Relaxed structures: GaP

In GaP, one Ga atom in 27 was replaced by Ag or Pt. All runs used one cell of 54 atoms, in which the atoms and the lattice relaxed.

Ag substituting for Ga in GaP (F-43m), 1 in 27, spin-polarized, relaxed in r2SCAN:
{"group": "F-43m", "cell": {"a": 16.374}, "sites": [["Ag", "4a", 0, 0, 0], ["Ga", "16e", 0.1666, 0.1666, 0.6666], ["Ga", "16e", 0.1667, 0.1667, 0.3333], ["Ga", "24f", 0, 0, 0.3331], ["Ga", "48h", 0.0003, 0.1666, 0.1666], ["P", "4d", 0.25, 0.25, 0.75], ["P", "16e", 0.0833, 0.0833, 0.4167], ["P", "16e", 0.0859, 0.0859, 0.0859], ["P", "24g", 0.0835, 0.25, 0.25], ["P", "48h", 0.0833, 0.0833, 0.7502]]}

Ag substituting for Ga in GaP (F-43m), 1 in 27, spin-polarized, relaxed in PBEsol:
{"group": "F-43m", "cell": {"a": 16.329}, "sites": [["Ag", "4a", 0, 0, 0], ["Ga", "16e", 0.1666, 0.1666, 0.6666], ["Ga", "16e", 0.1667, 0.1667, 0.3333], ["Ga", "24f", 0, 0, 0.3331], ["Ga", "48h", 0.0005, 0.1665, 0.1665], ["P", "4d", 0.25, 0.25, 0.75], ["P", "16e", 0.0833, 0.0833, 0.4167], ["P", "16e", 0.0851, 0.0851, 0.0851], ["P", "24g", 0.0834, 0.25, 0.25], ["P", "48h", 0.0833, 0.0833, 0.7502]]}

Ag substituting for Ga in GaP (F-43m), 1 in 27, spin-polarized, relaxed in r2SCAN+D3(BJ):
{"group": "F-43m", "cell": {"a": 16.299}, "sites": [["Ag", "4a", 0, 0, 0], ["Ga", "16e", 0.1666, 0.1666, 0.6666], ["Ga", "16e", 0.1667, 0.1667, 0.3333], ["Ga", "24f", 0, 0, 0.3332], ["Ga", "48h", 0.0003, 0.1666, 0.1666], ["P", "4d", 0.25, 0.25, 0.75], ["P", "16e", 0.0833, 0.0833, 0.4167], ["P", "16e", 0.0858, 0.0858, 0.0858], ["P", "24g", 0.0834, 0.25, 0.25], ["P", "48h", 0.0833, 0.0833, 0.7502]]}

Pt substituting for Ga in GaP (F-43m), 1 in 27, spin-polarized, relaxed in r2SCAN:
{"group": "F-43m", "cell": {"a": 16.344}, "sites": [["Ga", "16e", 0.1666, 0.1666, 0.6666], ["Ga", "16e", 0.1667, 0.1667, 0.3333], ["Ga", "24f", 0, 0, 0.3333], ["Ga", "48h", 0.0002, 0.1662, 0.1662], ["P", "4d", 0.25, 0.25, 0.75], ["P", "16e", 0.082, 0.082, 0.082], ["P", "16e", 0.0833, 0.0833, 0.4167], ["P", "24g", 0.0835, 0.25, 0.25], ["P", "48h", 0.0832, 0.0832, 0.7502], ["Pt", "4a", 0, 0, 0]]}

Pt substituting for Ga in GaP (F-43m), 1 in 27, spin-polarized, relaxed in PBEsol (doubtful):
{"group": "F-43m", "cell": {"a": 16.303}, "sites": [["Ga", "16e", 0.1666, 0.1666, 0.6666], ["Ga", "16e", 0.1667, 0.1667, 0.3333], ["Ga", "24f", 0, 0, 0.3333], ["Ga", "48h", 0.0003, 0.1661, 0.1661], ["P", "4d", 0.25, 0.25, 0.75], ["P", "16e", 0.0817, 0.0817, 0.0817], ["P", "16e", 0.0834, 0.0834, 0.4166], ["P", "24g", 0.0835, 0.25, 0.25], ["P", "48h", 0.0832, 0.0832, 0.7503], ["Pt", "4a", 0, 0, 0]]}

Pt substituting for Ga in GaP (F-43m), 1 in 27, spin-polarized, relaxed in r2SCAN+D3(BJ):
{"group": "F-43m", "cell": {"a": 16.271}, "sites": [["Ga", "16e", 0.1666, 0.1666, 0.6666], ["Ga", "16e", 0.1667, 0.1667, 0.3333], ["Ga", "24f", 0, 0, 0.3333], ["Ga", "48h", 0.0002, 0.1662, 0.1662], ["P", "4d", 0.25, 0.25, 0.75], ["P", "16e", 0.0822, 0.0822, 0.0822], ["P", "16e", 0.0833, 0.0833, 0.4167], ["P", "24g", 0.0835, 0.25, 0.25], ["P", "48h", 0.0832, 0.0832, 0.7502], ["Pt", "4a", 0, 0, 0]]}
